Crystal record: Sc4ZrSe (C2/c)

Sc4ZrSe was modelled from Sc4ZrO (C2/c) by replacing O by Se.

How was it computed?
We optimised the atoms and lattice with plane-wave r2SCAN in VASP, keeping the symmetry. For comparison we relaxed it with PBEsol (VASP) and the machine-learned potential MACE-MPA-0.

Computing times, on virtual CPUs of a shared Intel Xeon server
Method | k-points | One run
r2SCAN (VASP) | 7×7×6 | 5.6 min on 16 CPUs
PBEsol (VASP) | 7×7×6 | 3.5 min on 12 CPUs
MS1 (VASP) | 7×7×6 | 11 min on 12 CPUs
MACE-MPA-0 | n/a | under 1 s on 1 CPU
One run is the wall time to compute the 12-atom cell from scratch, at fixed geometry with those k-points, plus any analysis of its bands, orbitals and charges, which differs between methods.

A machine-learned potential finds that this structure, once disturbed, distorts and gains at least 11 meV per atom. The density of states is a broadened average over interpolated bands, and can be 20% or more from the value at the Fermi level itself.

Where are the atoms?
The crystal is monoclinic (C2/c). Its primitive cell in POSCAR format:
Sc4ZrSe
1.0
7.9292 -2.9859 0.0376
7.9292 2.9859 0.0376
-1.6647 0 6.1451
Se Sc Zr
2 8 2
Direct
0 0.5 0.5
0.5 0 0
0.9833 0.1875 0.4569
0.0167 0.8125 0.5431
0.8125 0.0167 0.0431
0.1875 0.9833 0.9569
0.771 0.5765 0.1167
0.229 0.4235 0.8833
0.4235 0.229 0.3833
0.5765 0.771 0.6167
0.5828 0.4172 0.75
0.4172 0.5828 0.25

What does the calculation predict?
Formation energy (eV/atom): r2SCAN gives −0.481, PBEsol gives −0.432, MACE-MPA-0 gives −0.403
Volume per atom (Å³): r2SCAN gives 24.28, PBEsol gives 23.07, MACE-MPA-0 gives 24.18
Bulk modulus (GPa): MACE-MPA-0 gives 59
Density of states within 0.4 eV of E_F (states/eV per atom): r2SCAN gives 0.97, PBEsol gives 1.07

It has no band gap in r2SCAN, and the states at the Fermi level are mainly Sc d. r2SCAN in the program GPAW has no result, as it didn't converge within the allowed steps.

What is known of its stability?
At 0 K, MACE-MPA-0 finds it unstable, with imaginary vibration at the zone centre (down to 47i cm⁻¹).